Crystal record: EuPdCdHg (F-43m)

This crystal was built from EuPdCdZn (F-43m; itself made from EuAg2Cd by substitution) by replacing Zn by Hg.

How was it computed?
We optimised the atoms and lattice with plane-wave PBEsol in VASP, keeping the symmetry. For comparison we relaxed it with the machine-learned potential MACE-MPA-0.

Computing times, on virtual CPUs of a shared server
Method | k-points | One run
PBEsol (VASP) | 10×10×10 | 3.5 min on 2 CPUs
MACE-MPA-0 | n/a | under 1 s on 1 CPU
One run is the wall time to compute the 4-atom cell from scratch, at fixed geometry with those k-points, plus any analysis of its bands, orbitals and charges, which differs between methods.

A machine-learned potential finds that this structure, once disturbed, distorts and gains at least 37 meV per atom. The density of states is a broadened average over interpolated bands, and can be 20% or more from the value at the Fermi level itself. The orbitals' densities at the program's own Fermi level add up to more than the PBEsol density of states. Two such values in three are over 10% too low, and some by half. PBEsol: Without U the 4f levels lie too near the Fermi level. The Fermi velocity is from interpolated bands, which at times puts it 10 to 20% too low. The spins were started parallel, and another order may lie lower. A review of the runs doubts the density of states and mean Fermi velocity, as the average over energy may be centred away from the program's own Fermi level.

What does the calculation predict?
Property | PBEsol | MACE-MPA-0
Formation energy (eV/atom) | −0.458 | −0.427
Spin moment per atom (μB) | 1.73 | n/a
Volume per atom (Å³) | 21.54 | 23.61
Bulk modulus (GPa) | n/a | 46
Density of states at E_F (states/eV per atom) | 1.31 | n/a
Mean Fermi velocity (10⁵ m/s) | 2.8 | n/a

It has no band gap in PBEsol, and the states at the Fermi level are mainly Eu f.

What is known of its stability?
At 0 K, MACE-MPA-0 finds it unstable, with imaginary vibration in a supercell of 32 atoms (down to 25i cm⁻¹).

Where are the atoms?
The crystal is cubic (F-43m). Its primitive cell in fractional coordinates:
a, b, c = 4.957, 4.957, 4.957 Å; α, β, γ = 60°, 60°, 60°
Hg 0.25 0.25 0.25
Pd 0.75 0.75 0.75
Cd 0.5 0.5 0.5
Eu 0 0 0